Relaxed structures: Hf4GaSnN2

One point defect at a time was put into Hf4GaSnN2: Hf-on-Ga antisite; Ga-on-Hf antisite (site 1 of 2); O interstitial. The perfect cell has 32 atoms. Its lattice was held, and the atoms relaxed.

Hf4GaSnN2 (P-6m2), relaxed in PBEsol:
{"group": "P-6m2", "cell": {"a": 3.203, "c": 14.135}, "sites": [["Ga", "1a", 0, 0, 0], ["Hf", "2g", 0, 0, 0.3318], ["Hf", "2h", "1/3", "2/3", 0.1547], ["N", "2i", "2/3", "1/3", 0.2418], ["Sn", "1d", "1/3", "2/3", 0.5]]}

A neutral Hf-on-Ga antisite in Hf4GaSnN2 (P-6m2), 32-atom cell, relaxed in r2SCAN:
{"group": "P-6m2", "cell": {"a": 6.449, "c": 14.197}, "sites": [["Ga", "3j", 0.1537, 0.3074, 0], ["Hf", "1e", "2/3", "1/3", 0], ["Hf", "2h", "1/3", "2/3", 0.1489], ["Hf", "2i", "2/3", "1/3", 0.3361], ["Hf", "6n", 0.1677, 0.3355, 0.335], ["Hf", "6n", 0.3351, 0.1676, 0.1619], ["N", "2g", 0, 0, 0.2476], ["N", "6n", 0.0062, 0.5031, 0.2465], ["Sn", "1d", "1/3", "2/3", 0.5], ["Sn", "3k", 0.3342, 0.1671, 0.5]]}

A neutral Hf-on-Ga antisite in Hf4GaSnN2 (P-6m2), 32-atom cell, relaxed in PBEsol:
{"group": "P-6m2", "cell": {"a": 6.406, "c": 14.135}, "sites": [["Ga", "3j", 0.1558, 0.3117, 0], ["Hf", "1e", "2/3", "1/3", 0], ["Hf", "2h", "1/3", "2/3", 0.1513], ["Hf", "2i", "2/3", "1/3", 0.3354], ["Hf", "6n", 0.1677, 0.3354, 0.3347], ["Hf", "6n", 0.3343, 0.1671, 0.1613], ["N", "2g", 0, 0, 0.2476], ["N", "6n", 0.0051, 0.5026, 0.2462], ["Sn", "1d", "1/3", "2/3", 0.5], ["Sn", "3k", 0.3341, 0.1671, 0.5]]}

A neutral Ga-on-Hf antisite (site 1 of 2) in Hf4GaSnN2 (P-6m2), 32-atom cell, relaxed in r2SCAN:
{"group": "P3m1", "cell": {"a": 6.449, "c": 14.197}, "sites": [["Ga", "1a", 0, 0, 0.0006], ["Ga", "1a", 0, 0, 0.3519], ["Ga", "3d", 0.0175, 0.5088, 0.9998], ["Hf", "1a", 0, 0, 0.6665], ["Hf", "1c", "2/3", "1/3", 0.1414], ["Hf", "1c", "2/3", "1/3", 0.8518], ["Hf", "3d", 0.1645, 0.329, 0.1567], ["Hf", "3d", 0.1664, 0.3327, 0.8452], ["Hf", "3d", 0.5009, 0.0018, 0.6706], ["Hf", "3d", 0.5025, 0.005, 0.3277], ["N", "1b", "1/3", "2/3", 0.2439], ["N", "1b", "1/3", "2/3", 0.759], ["N", "3d", 0.3348, 0.1674, 0.76], ["N", "3d", 0.3555, 0.1777, 0.2331], ["Sn", "1c", "2/3", "1/3", 0.4975], ["Sn", "3d", 0.17, 0.34, 0.5026]]}

A neutral Ga-on-Hf antisite (site 1 of 2) in Hf4GaSnN2 (P-6m2), 32-atom cell, relaxed in PBEsol:
{"group": "P3m1", "cell": {"a": 6.406, "c": 14.135}, "sites": [["Ga", "1a", 0, 0, 0.0007], ["Ga", "1a", 0, 0, 0.3467], ["Ga", "3d", 0.0113, 0.5056, 0.9999], ["Hf", "1a", 0, 0, 0.6666], ["Hf", "1c", "2/3", "1/3", 0.1453], ["Hf", "1c", "2/3", "1/3", 0.8495], ["Hf", "3d", 0.1654, 0.3308, 0.1567], ["Hf", "3d", 0.1665, 0.333, 0.8449], ["Hf", "3d", 0.5005, 0.001, 0.6705], ["Hf", "3d", 0.5017, 0.0035, 0.3278], ["N", "1b", "1/3", "2/3", 0.2439], ["N", "1b", "1/3", "2/3", 0.7584], ["N", "3d", 0.3339, 0.167, 0.759], ["N", "3d", 0.3489, 0.1744, 0.2362], ["Sn", "1c", "2/3", "1/3", 0.4976], ["Sn", "3d", 0.169, 0.338, 0.5021]]}

A neutral O interstitial in Hf4GaSnN2 (P-6m2), 32-atom cell, relaxed in r2SCAN:
{"group": "P-6m2", "cell": {"a": 6.449, "c": 14.197}, "sites": [["Ga", "1c", "1/3", "2/3", 0], ["Ga", "3j", 0.3727, 0.1864, 0], ["Hf", "2g", 0, 0, 0.1492], ["Hf", "2h", "1/3", "2/3", 0.3311], ["Hf", "6n", 0.0007, 0.5003, 0.1566], ["Hf", "6n", 0.3328, 0.1664, 0.3325], ["N", "2i", "2/3", "1/3", 0.2427], ["N", "6n", 0.1637, 0.3273, 0.2428], ["O", "1a", 0, 0, 0], ["Sn", "1b", 0, 0, 0.5], ["Sn", "3k", 0.0014, 0.5007, 0.5]]}

A neutral O interstitial in Hf4GaSnN2 (P-6m2), 32-atom cell, relaxed in PBEsol:
{"group": "P-6m2", "cell": {"a": 6.406, "c": 14.135}, "sites": [["Ga", "1c", "1/3", "2/3", 0], ["Ga", "3j", 0.3736, 0.1868, 0], ["Hf", "2g", 0, 0, 0.1498], ["Hf", "2h", "1/3", "2/3", 0.3312], ["Hf", "6n", 0.0007, 0.5004, 0.1572], ["Hf", "6n", 0.3327, 0.1664, 0.3324], ["N", "2i", "2/3", "1/3", 0.2433], ["N", "6n", 0.1639, 0.3277, 0.2431], ["O", "1a", 0, 0, 0], ["Sn", "1b", 0, 0, 0.5], ["Sn", "3k", 0.0011, 0.5005, 0.5]]}
